Computed properties of Pb2CdSnS4 (R-3m)

Pb2CdSnS4 was modelled from Pb2CdSnSe4 (R-3m; itself made from Pb3CdSe4 by substitution) by replacing Se by S.

Method
The DFT code relaxed the cell in r2SCAN, with the DFT code's soft PAW datasets, plane waves to 500 eV, Gaussian smearing of 0.02 eV. A copy was also relaxed with the hybrid HSE06, PBEsol and r2SCAN+SOC.

Computing times, on virtual CPUs of a shared AMD EPYC server
Method | k-points | One run
r2SCAN | 7×7×7 | 60 s on 1 CPU
PBEsol | 7×7×7 | 35 s on 1 CPU
r2SCAN+SOC | 7×7×7 | 80 s on 2 CPUs
HSE06 | 4×4×4 | 50 s on 2 CPUs
HISS | 4×4×4 | 51 s on 2 CPUs
One run is the wall time to compute the 8-atom cell from scratch, at fixed geometry with those k-points, plus any analysis of its bands, orbitals and charges, which differs between methods. Semilocal runs correct the energies, forces and stresses of HSE06 and HISS for a coarse k-mesh, and a single run's time leaves them out.

The formation energy's elemental references include the S8 molecule. The HSE06 k-mesh is coarse, which can put its gap about 0.05 eV off.

Properties
Band gap (eV): r2SCAN gives 0.62, HSE06 gives 0.79, PBEsol gives 0.24, r2SCAN+SOC gives 0.41
Formation energy (eV/atom): r2SCAN gives −0.621, HSE06 gives −0.521, PBEsol gives −0.528, r2SCAN+SOC gives −0.556
Volume per atom (Å³): r2SCAN gives 24.44, HSE06 gives 24.41, PBEsol gives 23.61, r2SCAN+SOC gives 24.36
Bulk modulus (GPa): r2SCAN gives 63, PBEsol gives 66
Harmonic-mean electron mass (m_e): HSE06 gives 0.191
Harmonic-mean hole mass (m_e): r2SCAN gives 0.33, HSE06 gives 0.31, r2SCAN+SOC gives 0.27

In r2SCAN the gap is direct; the conduction edge is mainly Pb p, Sn p and S s.

Stability
At 0 K, PBEsol finds no imaginary vibration at the zone centre.

Structure
The crystal is trigonal, R-3m (No. 166, hexagonal axes), with a = 4.102 Å, c = 40.258 Å. Its sites are S 6c (0, 0, 0.1252), 6c (0, 0, 0.3695); Cd 3a (0, 0, 0); Sn 3b (0, 0, 1/2); Pb 6c (0, 0, 0.2525). Cd has 6 S at 2.78 Å; Sn has 6 S at 2.90 Å; Pb has 6 S at 2.97 Å.